Crystal record: Ag2Sn3SiAs6 (P1)

Ag2Sn3SiAs6 was derived from AgSn2As3 (Cc) by replacing 25% of the Sn by Si in an ordered pattern.

How was it computed?
We optimised the atoms and lattice with plane-wave PBEsol in our DFT code. For comparison we relaxed it with the machine-learned potential PET-MAD-S 1.6 and r2SCAN (our DFT code).

Computing times, on virtual CPUs of a shared Intel Xeon server
Method | k-points | One run
PBEsol (our DFT code) | 5×5×4 | 3.7 min on 2 CPUs
r2SCAN (our DFT code) | 5×5×4 | 2.8 min on 2 CPUs
HSE06 (VASP) | 3×3×2 | not given
PET-MAD-S 1.6 | n/a | under 1 s on 1 CPU
One run is the wall time to compute the 12-atom cell from scratch, at fixed geometry with those k-points, plus any analysis of its bands, orbitals and charges, which differs between methods.

Where are the atoms?
The crystal is triclinic (P1). Its primitive cell in POSCAR format:
Ag2Sn3SiAs6
1.0
3.6098 -6.2768 -0.0321
3.6147 6.2797 0.003
-2.4093 0.0182 6.8568
As Ag Si Sn
6 2 1 3
Direct
0.558 0.7147 0.8781
0.712 0.5226 0.3726
0.386 0.8881 0.3788
0.853 0.3466 0.8406
0.1638 0.0154 0.8535
0.0021 0.188 0.3755
0.9207 0.0995 0.0129
0.0791 0.909 0.4871
0.7431 0.2441 0.4871
0.2434 0.7445 0.9847
0.5527 0.3797 0.9822
0.3974 0.5592 0.4927

Si has 4 As at 2.35 to 2.43 Å; Ag has 4 As at 2.50 to 2.57 Å; Sn has 4 As at 2.57 to 2.70 Å.

What is known of its stability?
At 0 K, PBEsol finds no imaginary vibration at the zone centre. In PBEsol it is unstable against its elements.

What does the calculation predict?
Property | PBEsol | PET-MAD-S 1.6 | r2SCAN
Formation energy (eV/atom) | 0.024 | −0.015 | −0.035
Volume per atom (Å³) | 25.88 | 26.42 | 26.29
Bulk modulus (GPa) | 59 | 55 | 59
Shear modulus (GPa) | 22 | 21 | 24
Debye temperature from elasticity (K) | 222 | 220 | 235

It has no band gap in PBEsol.